Crystal record: Ca2Fe2OS2F2 (I4/mmm)

This crystal was derived from Sr2Fe2OS2F2 (I4/mmm) by replacing Sr by Ca.

Structure relaxed by PBEsol in the program VASP. Also run on that structure: rSCAN (VASP). Relaxed separately: the machine-learned potential PET-OMat-S.

Computing times, on virtual CPUs of a shared server
Method | k-points | One run
PBEsol (VASP) | 8×8×8 | 2.6 min on 6 CPUs
rSCAN (VASP) | 8×8×8 | 4.3 min on 16 CPUs
PET-OMat-S | n/a | under 1 s on 1 CPU
One run is the wall time to compute the 9-atom cell from scratch, at fixed geometry with those k-points, plus any analysis of its bands, orbitals and charges, which differs between methods.

A machine-learned potential finds that this structure, once disturbed, distorts and gains at least 6 meV per atom. The density of states is a broadened average over interpolated bands, and can be 20% or more from the value at the Fermi level itself. The formation energy's elemental references include the S8 molecule. The spins were started parallel, and another order may lie lower.

The crystal is tetragonal, I4/mmm (No. 139), with a = 3.836 Å, c = 16.989 Å. Its sites are O 2b (0, 0, 1/2); F 4d (0, 1/2, 1/4); S 4e (0, 0, 0.0960); Fe 4c (0, 1/2, 0); Ca 4e (0, 0, 0.3274).

Property | Method and value
Formation energy (eV/atom) | PBEsol gives −2.057
Spin moment per atom (μB) | PBEsol gives 0.69, rSCAN gives 0.88
Volume per atom (Å³) | PBEsol gives 13.89, PET-OMat-S gives 15.71
Bulk modulus (GPa) | PET-OMat-S gives 72
Density of states at E_F (states/eV per atom) | PBEsol gives 0.51, rSCAN gives 0.27

It has no band gap in PBEsol, and the states at the Fermi level are mainly Fe d.

At 0 K, PET-OMat-S finds it unstable, with imaginary vibration in a supercell of 36 atoms (down to 102i cm⁻¹).